Computed properties of CuInOS (R3m)

The starting structure is that of FeO (Fm-3m), with Fe replaced by equal parts of Cu and In and half of the O replaced by S in one ordered arrangement.

PBEsol: plane-wave DFT (Quantum ESPRESSO), gave the structure

Computing times, on virtual CPUs of a shared server
Method | k-points | One run
PBEsol (Quantum ESPRESSO) | 12×12×12 | 3.2 min on 2 CPUs
r2SCAN (VASP) | 12×12×12 | not given
One run is the wall time to compute the 4-atom cell from scratch, at fixed geometry with those k-points, plus any analysis of its bands, orbitals and charges, which differs between methods.

A machine-learned potential finds that this structure, once disturbed, distorts and gains at least 134 meV per atom. The density of states is a broadened average over interpolated bands, and can be 20% or more from the value at the Fermi level itself. The formation energy's elemental references include the S8 molecule. The Fermi velocity is from interpolated bands, which at times puts it 10 to 20% too low.

The crystal is trigonal (R3m). Its primitive cell in POSCAR format:
CuInOS
1.0
-1.7546 3.039 0
1.7546 3.039 0
-1.7546 -1.013 -5.4829
O S Cu In
1 1 1 1
Direct
0.7649 0.4701 0.7052
0.2625 0.4749 0.2124
0.9904 0.0192 0.0288
0.4821 0.0357 0.5536

Property | PBEsol
Formation energy (eV/atom) | −0.611
Volume per atom (Å³) | 14.62
Density of states at E_F (states/eV per atom) | 0.25
Mean Fermi velocity (10⁵ m/s) | 3.5

It has no band gap in PBEsol, and the states at the Fermi level are mainly S p and Cu d. The machine-learned potential MACE-MPA-0 has no result, as it relaxes the parent to another structure.